Relaxed structures: Mg2CdZn2S5

In Mg2CdZn2S5, every S atom was replaced by O, Se or Te. Each began in the structure of Mg2CdZn2S5, and the atoms and the lattice relaxed within its symmetry.

Mg2CdZn2S5 (R3m), relaxed in r2SCAN (our DFT code):
{"group": "R3m", "cell": {"a": 3.952, "c": 48.619}, "sites": [["Cd", "3a", 0, 0, 0.7324], ["Mg", "3a", 0, 0, 0.1371], ["Mg", "3a", 0, 0, 0.9967], ["S", "3a", 0, 0, 0.0868], ["S", "3a", 0, 0, 0.2167], ["S", "3a", 0, 0, 0.4873], ["S", "3a", 0, 0, 0.6803], ["S", "3a", 0, 0, 0.9462], ["Zn", "3a", 0, 0, 0.2647], ["Zn", "3a", 0, 0, 0.5353]]}

Mg2CdZn2S5 (R3m), relaxed in PBEsol (our DFT code):
{"group": "R3m", "cell": {"a": 3.931, "c": 48.372}, "sites": [["Cd", "3a", 0, 0, 0.7324], ["Mg", "3a", 0, 0, 0.137], ["Mg", "3a", 0, 0, 0.9966], ["S", "3a", 0, 0, 0.0865], ["S", "3a", 0, 0, 0.2167], ["S", "3a", 0, 0, 0.4875], ["S", "3a", 0, 0, 0.6806], ["S", "3a", 0, 0, 0.946], ["Zn", "3a", 0, 0, 0.2647], ["Zn", "3a", 0, 0, 0.5354]]}

Mg2CdZn2S5 (R3m), relaxed in PBEsol0 (our DFT code):
{"group": "R3m", "cell": {"a": 3.927, "c": 48.255}, "sites": [["Cd", "3a", 0, 0, 0.2675], ["Mg", "3a", 0, 0, 0.0032], ["Mg", "3a", 0, 0, 0.8631], ["S", "3a", 0, 0, 0.0538], ["S", "3a", 0, 0, 0.3194], ["S", "3a", 0, 0, 0.5128], ["S", "3a", 0, 0, 0.7834], ["S", "3a", 0, 0, 0.9135], ["Zn", "3a", 0, 0, 0.4647], ["Zn", "3a", 0, 0, 0.7352]]}

Mg2CdZn2S5 (R3m), relaxed in LDA (CP2K):
{"group": "R3m", "cell": {"a": 3.909, "c": 48.138}, "sites": [["Cd", "3a", 0, 0, 0.7323], ["Mg", "3a", 0, 0, 0.1372], ["Mg", "3a", 0, 0, 0.9962], ["S", "3a", 0, 0, 0.0866], ["S", "3a", 0, 0, 0.2167], ["S", "3a", 0, 0, 0.488], ["S", "3a", 0, 0, 0.6805], ["S", "3a", 0, 0, 0.9454], ["Zn", "3a", 0, 0, 0.2645], ["Zn", "3a", 0, 0, 0.5359]]}

Mg2CdZn2O5 (R3m), relaxed in r2SCAN (our DFT code):
{"group": "R3m", "cell": {"a": 3.286, "c": 40.493}, "sites": [["Cd", "3a", 0, 0, 0.7319], ["Mg", "3a", 0, 0, 0.1383], ["Mg", "3a", 0, 0, 0.9961], ["O", "3a", 0, 0, 0.09], ["O", "3a", 0, 0, 0.2164], ["O", "3a", 0, 0, 0.4861], ["O", "3a", 0, 0, 0.6775], ["O", "3a", 0, 0, 0.9475], ["Zn", "3a", 0, 0, 0.265], ["Zn", "3a", 0, 0, 0.5345]]}

Mg2CdZn2O5 (R3m), relaxed in PBEsol (our DFT code):
{"group": "R3m", "cell": {"a": 3.288, "c": 40.404}, "sites": [["Cd", "3a", 0, 0, 0.7318], ["Mg", "3a", 0, 0, 0.1383], ["Mg", "3a", 0, 0, 0.9963], ["O", "3a", 0, 0, 0.0898], ["O", "3a", 0, 0, 0.2164], ["O", "3a", 0, 0, 0.4862], ["O", "3a", 0, 0, 0.6776], ["O", "3a", 0, 0, 0.9474], ["Zn", "3a", 0, 0, 0.265], ["Zn", "3a", 0, 0, 0.5345]]}

Mg2CdZn2O5 (R3m), relaxed in PBEsol0 (our DFT code):
{"group": "R3m", "cell": {"a": 3.265, "c": 40.116}, "sites": [["Cd", "3a", 0, 0, 0.268], ["Mg", "3a", 0, 0, 0.0037], ["Mg", "3a", 0, 0, 0.8619], ["O", "3a", 0, 0, 0.0525], ["O", "3a", 0, 0, 0.3222], ["O", "3a", 0, 0, 0.514], ["O", "3a", 0, 0, 0.7836], ["O", "3a", 0, 0, 0.9104], ["Zn", "3a", 0, 0, 0.4656], ["Zn", "3a", 0, 0, 0.7349]]}

Mg2CdZn2O5 (R3m), relaxed in HSE06 (our DFT code):
{"group": "R3m", "cell": {"a": 3.295, "c": 40.487}, "sites": [["Cd", "3a", 0, 0, 0.7322], ["Mg", "3a", 0, 0, 0.138], ["Mg", "3a", 0, 0, 0.9964], ["O", "3a", 0, 0, 0.0896], ["O", "3a", 0, 0, 0.2164], ["O", "3a", 0, 0, 0.4858], ["O", "3a", 0, 0, 0.6778], ["O", "3a", 0, 0, 0.9477], ["Zn", "3a", 0, 0, 0.2651], ["Zn", "3a", 0, 0, 0.5343]]}

Mg2CdZn2Se5 (R3m), relaxed in r2SCAN (our DFT code):
{"group": "R3m", "cell": {"a": 4.146, "c": 51.037}, "sites": [["Cd", "3a", 0, 0, 0.7324], ["Mg", "3a", 0, 0, 0.1368], ["Mg", "3a", 0, 0, 0.9969], ["Se", "3a", 0, 0, 0.0864], ["Se", "3a", 0, 0, 0.2167], ["Se", "3a", 0, 0, 0.4871], ["Se", "3a", 0, 0, 0.6807], ["Se", "3a", 0, 0, 0.9463], ["Zn", "3a", 0, 0, 0.2648], ["Zn", "3a", 0, 0, 0.5352]]}

Mg2CdZn2Se5 (R3m), relaxed in PBEsol (our DFT code):
{"group": "R3m", "cell": {"a": 4.125, "c": 50.811}, "sites": [["Cd", "3a", 0, 0, 0.7324], ["Mg", "3a", 0, 0, 0.1367], ["Mg", "3a", 0, 0, 0.9969], ["Se", "3a", 0, 0, 0.0861], ["Se", "3a", 0, 0, 0.2167], ["Se", "3a", 0, 0, 0.4873], ["Se", "3a", 0, 0, 0.6809], ["Se", "3a", 0, 0, 0.9461], ["Zn", "3a", 0, 0, 0.2648], ["Zn", "3a", 0, 0, 0.5354]]}

Mg2CdZn2Se5 (R3m), relaxed in PBEsol0 (our DFT code):
{"group": "R3m", "cell": {"a": 4.116, "c": 50.643}, "sites": [["Cd", "3a", 0, 0, 0.2675], ["Mg", "3a", 0, 0, 0.003], ["Mg", "3a", 0, 0, 0.8634], ["Se", "3a", 0, 0, 0.0537], ["Se", "3a", 0, 0, 0.319], ["Se", "3a", 0, 0, 0.5129], ["Se", "3a", 0, 0, 0.7833], ["Se", "3a", 0, 0, 0.9139], ["Zn", "3a", 0, 0, 0.4647], ["Zn", "3a", 0, 0, 0.7352]]}

Mg2CdZn2Te5 (R3m), relaxed in PBEsol (our DFT code):
{"group": "R3m", "cell": {"a": 4.442, "c": 54.914}, "sites": [["Cd", "3a", 0, 0, 0.2674], ["Mg", "3a", 0, 0, 0.0031], ["Mg", "3a", 0, 0, 0.864], ["Te", "3a", 0, 0, 0.0539], ["Te", "3a", 0, 0, 0.3183], ["Te", "3a", 0, 0, 0.5125], ["Te", "3a", 0, 0, 0.7832], ["Te", "3a", 0, 0, 0.9147], ["Zn", "3a", 0, 0, 0.4644], ["Zn", "3a", 0, 0, 0.7353]]}

Mg2CdZn2Te5 (R3m), relaxed in PBEsol0 (our DFT code):
{"group": "R3m", "cell": {"a": 4.432, "c": 54.765}, "sites": [["Cd", "3a", 0, 0, 0.2674], ["Mg", "3a", 0, 0, 0.0029], ["Mg", "3a", 0, 0, 0.8641], ["Te", "3a", 0, 0, 0.0537], ["Te", "3a", 0, 0, 0.3183], ["Te", "3a", 0, 0, 0.5127], ["Te", "3a", 0, 0, 0.7832], ["Te", "3a", 0, 0, 0.9147], ["Zn", "3a", 0, 0, 0.4645], ["Zn", "3a", 0, 0, 0.7352]]}

Mg2CdZn2Te5 (R3m), relaxed in LDA (CP2K):
{"group": "R3m", "cell": {"a": 4.416, "c": 54.673}, "sites": [["Cd", "3a", 0, 0, 0.7326], ["Mg", "3a", 0, 0, 0.136], ["Mg", "3a", 0, 0, 0.9966], ["Te", "3a", 0, 0, 0.0853], ["Te", "3a", 0, 0, 0.2169], ["Te", "3a", 0, 0, 0.4878], ["Te", "3a", 0, 0, 0.6816], ["Te", "3a", 0, 0, 0.9458], ["Zn", "3a", 0, 0, 0.2647], ["Zn", "3a", 0, 0, 0.5359]]}

Mg2CdZn2Se5 (R3m), held on the lattice of Mg2CdZn2S5, relaxed in r2SCAN (our DFT code):
{"group": "R3m", "cell": {"a": 3.952, "c": 48.621}, "sites": [["Cd", "3a", 0, 0, 0.2682], ["Mg", "3a", 0, 0, 0.0035], ["Mg", "3a", 0, 0, 0.8631], ["Se", "3a", 0, 0, 0.0538], ["Se", "3a", 0, 0, 0.3199], ["Se", "3a", 0, 0, 0.5128], ["Se", "3a", 0, 0, 0.7832], ["Se", "3a", 0, 0, 0.9131], ["Zn", "3a", 0, 0, 0.4643], ["Zn", "3a", 0, 0, 0.7348]]}

Mg2CdZn2Se5 (R3m), held on the lattice of Mg2CdZn2S5, relaxed in PBEsol (our DFT code):
{"group": "R3m", "cell": {"a": 3.931, "c": 48.372}, "sites": [["Cd", "3a", 0, 0, 0.7318], ["Mg", "3a", 0, 0, 0.1369], ["Mg", "3a", 0, 0, 0.9964], ["Se", "3a", 0, 0, 0.0867], ["Se", "3a", 0, 0, 0.2168], ["Se", "3a", 0, 0, 0.4875], ["Se", "3a", 0, 0, 0.6803], ["Se", "3a", 0, 0, 0.946], ["Zn", "3a", 0, 0, 0.2652], ["Zn", "3a", 0, 0, 0.5359]]}

Mg2CdZn2Se5 (R3m), held on the lattice of Mg2CdZn2S5, relaxed in PBEsol0 (our DFT code):
{"group": "R3m", "cell": {"a": 3.927, "c": 48.255}, "sites": [["Cd", "3a", 0, 0, 0.7319], ["Mg", "3a", 0, 0, 0.1368], ["Mg", "3a", 0, 0, 0.9966], ["Se", "3a", 0, 0, 0.0866], ["Se", "3a", 0, 0, 0.2167], ["Se", "3a", 0, 0, 0.4872], ["Se", "3a", 0, 0, 0.6803], ["Se", "3a", 0, 0, 0.9462], ["Zn", "3a", 0, 0, 0.2653], ["Zn", "3a", 0, 0, 0.5357]]}
